Relaxed structures: CsInBr2

Films of CsInBr2 with (001) faces were cut to different thicknesses. Each has the bulk's composition, and bare surfaces. Indices refer to the conventional cell of the ordered crystal (C2/c). The in-plane lattice was held at the bulk's, and all atoms relaxed.

CsInBr2 (C2/c), relaxed in PBEsol:
{"group": "C2/c", "cell": {"a": 10.133, "b": 9.61, "c": 8.048, "beta": 123.97}, "sites": [["Br", "8f", 0.2046, 0.4225, 0.7311], ["Cs", "4e", 0, 0.1325, 0.75], ["In", "4e", 0, 0.3667, 0.25]]}

The (001) surface of CsInBr2 (C2/c), 6.7 Å film, relaxed in PBEsol:
8
Lattice="6.9826 0.0002 0 -0.3691 6.9728 0 0 0 16.5893" pbc="T T F"
Cs 6.585 5.487 6.44
Br 3.108 4.784 6.709
In 3.289 1.892 6.818
Br 6.352 1.978 6.822
Br 3.524 1.9 9.767
In 6.587 1.986 9.772
Br 6.4 6.067 9.88
Cs 2.922 5.364 10.15

The (001) surface of CsInBr2 (C2/c), 10.0 Å film, relaxed in PBEsol:
12
Lattice="6.9826 0.0002 0 -0.3691 6.9728 0 0 0 19.9263" pbc="T T F"
Cs 6.474 5.383 6.388
Br 2.991 4.645 6.577
Br 6.063 1.876 6.837
In 3.152 1.827 7.076
Br 6.499 6.137 9.861
In 6.709 2.173 9.963
Cs 2.995 5.618 9.963
Br 3.697 2.172 10.065
In 6.184 5.575 12.85
Br 6.447 1.512 13.089
Br 2.023 5.563 13.349
Cs 2.945 2.107 13.539

The (001) surface of CsInBr2 (C2/c), 13.3 Å film, relaxed in PBEsol:
16
Lattice="6.9826 0.0002 0 -0.3691 6.9728 0 0 0 23.2632" pbc="T T F"
Cs -0.046 5.928 6.524
Br 3.458 5.17 6.628
In 3.641 2.293 6.818
Br 6.625 2.421 7.072
Br 3.735 2.314 9.816
Br -0.17 6.494 9.981
In 6.746 2.424 10.12
Cs 3.327 5.781 10.092
In 6.024 5.333 13.143
Cs 2.461 1.975 13.171
Br 5.958 1.262 13.282
Br 2.053 5.442 13.447
Br 6.146 5.335 16.191
In 2.147 5.463 16.445
Br 2.33 2.586 16.635
Cs 5.834 1.829 16.74

The (001) surface of CsInBr2 (C2/c), 16.7 Å film, relaxed in PBEsol:
20
Lattice="6.9826 0.0002 0 -0.3691 6.9728 0 0 0 26.6002" pbc="T T F"
Cs 6.566 5.433 6.486
Br 3.092 4.715 6.561
Br 6.241 1.921 6.833
In 3.279 1.857 6.856
Br 3.636 2.064 9.859
In 6.663 2.072 9.924
Cs 2.948 5.521 9.985
Br 6.431 6.079 10.012
Br 6.254 1.56 13.185
Cs 2.753 2.095 13.3
In 6.085 5.609 13.3
Br 2.033 5.564 13.415
Cs 6.163 2.472 16.615
Br 6.536 5.979 16.588
Br 2.674 2.975 16.742
In 2.522 5.999 16.676
In 2.487 2.608 19.744
Br 2.394 5.569 19.767
Br 5.351 2.573 20.039
Cs 5.884 6.08 20.114
